Relaxed structures: Hf2CSn

The amount of Y in Hf2CSn was varied, by putting it in place of one Hf atom in cells of 32 and 8 atoms. In each cell the atoms and the lattice relaxed.

Hf2CSn (P63/mmc), relaxed in PBEsol (VASP):
{"group": "P6_3/mmc", "cell": {"a": 3.306, "c": 14.309}, "sites": [["C", "2a", 0, 0, 0], ["Hf", "4f", "1/3", "2/3", 0.085], ["Sn", "2d", "1/3", "2/3", 0.75]]}

Hf2CSn (P63/mmc), relaxed in r2SCAN+rVV10 (VASP):
{"group": "P6_3/mmc", "cell": {"a": 3.326, "c": 14.321}, "sites": [["C", "2a", 0, 0, 0], ["Hf", "4f", "1/3", "2/3", 0.0851], ["Sn", "2d", "1/3", "2/3", 0.75]]}

Hf2CSn (P63/mmc), relaxed in PBE (CP2K):
{"group": "P6_3/mmc", "cell": {"a": 3.34, "c": 14.454}, "sites": [["C", "2a", 0, 0, 0], ["Hf", "4f", "1/3", "2/3", 0.0837], ["Sn", "2d", "1/3", "2/3", 0.75]]}

Y substituting for Hf in Hf2CSn (P63/mmc), 6.25% Y, relaxed in PBEsol (VASP):
{"group": "P3m1", "cell": {"a": 6.641, "c": 14.41}, "sites": [["C", "1b", "1/3", "2/3", 0.5013], ["C", "1b", "1/3", "2/3", 0.999], ["C", "3d", 0.3328, 0.1664, 0.5009], ["C", "3d", 0.3413, 0.1706, 0.9959], ["Hf", "1a", 0, 0, 0.4157], ["Hf", "1c", "2/3", "1/3", 0.5853], ["Hf", "1c", "2/3", "1/3", 0.9111], ["Hf", "3d", 0.1663, 0.3326, 0.9148], ["Hf", "3d", 0.1664, 0.3327, 0.5847], ["Hf", "3d", 0.5003, 0.0006, 0.418], ["Hf", "3d", 0.5008, 0.0016, 0.0816], ["Sn", "1a", 0, 0, 0.7496], ["Sn", "1c", "2/3", "1/3", 0.2493], ["Sn", "3d", 0.0017, 0.5009, 0.7494], ["Sn", "3d", 0.1719, 0.3438, 0.2536], ["Y", "1a", 0, 0, 0.0921]]}

Y substituting for Hf in Hf2CSn (P63/mmc), 6.25% Y, relaxed in PBE (CP2K):
{"group": "P3m1", "cell": {"a": 6.708, "c": 14.574}, "sites": [["C", "1b", "1/3", "2/3", 0.5013], ["C", "1b", "1/3", "2/3", 0.999], ["C", "3d", 0.3329, 0.1664, 0.501], ["C", "3d", 0.3426, 0.1713, 0.9954], ["Hf", "1a", 0, 0, 0.4171], ["Hf", "1c", "2/3", "1/3", 0.5842], ["Hf", "1c", "2/3", "1/3", 0.9122], ["Hf", "3d", 0.1663, 0.3326, 0.916], ["Hf", "3d", 0.1663, 0.3327, 0.5835], ["Hf", "3d", 0.5003, 0.0005, 0.4192], ["Hf", "3d", 0.5008, 0.0016, 0.0803], ["Sn", "1a", 0, 0, 0.7496], ["Sn", "1c", "2/3", "1/3", 0.2493], ["Sn", "3d", 0.0017, 0.5008, 0.7494], ["Sn", "3d", 0.1714, 0.3428, 0.2538], ["Y", "1a", 0, 0, 0.0912]]}

Y substituting for Hf in Hf2CSn (P63/mmc), 25% Y, relaxed in PBEsol (VASP):
8
Lattice="3.3586 0 0 -1.6793 2.9087 0 0 0 14.6848" pbc="T T T"
Y 0 1.939 1.233
Sn 1.679 0.97 3.84
Hf 0 1.939 6.22
C 0 0 7.414
Hf 1.679 0.97 8.611
Sn 0 1.939 10.971
Hf 1.679 0.97 13.336
C 0 0 14.455

Y substituting for Hf in Hf2CSn (P63/mmc), 25% Y, relaxed in r2SCAN+rVV10 (VASP):
8
Lattice="3.3835 0 0 -1.6917 2.9302 0 0 0 14.6901" pbc="T T T"
Y 0 1.953 1.243
Sn 1.692 0.977 3.847
Hf 0 1.953 6.219
C 0 0 7.418
Hf 1.692 0.977 8.618
Sn 0 1.953 10.972
Hf 1.692 0.977 13.336
C 0 0 14.453

Y substituting for Hf in Hf2CSn (P63/mmc), 25% Y, relaxed in PBE (CP2K):
8
Lattice="3.3952 0 0 -1.6976 2.9403 0 0 0 14.8551" pbc="T T T"
Y 0 1.96 1.24
Sn 1.698 0.98 3.887
Hf 0 1.96 6.311
C 0 0 7.502
Hf 1.698 0.98 8.694
Sn 0 1.96 11.097
Hf 1.698 0.98 13.509
C 0 0 14.608
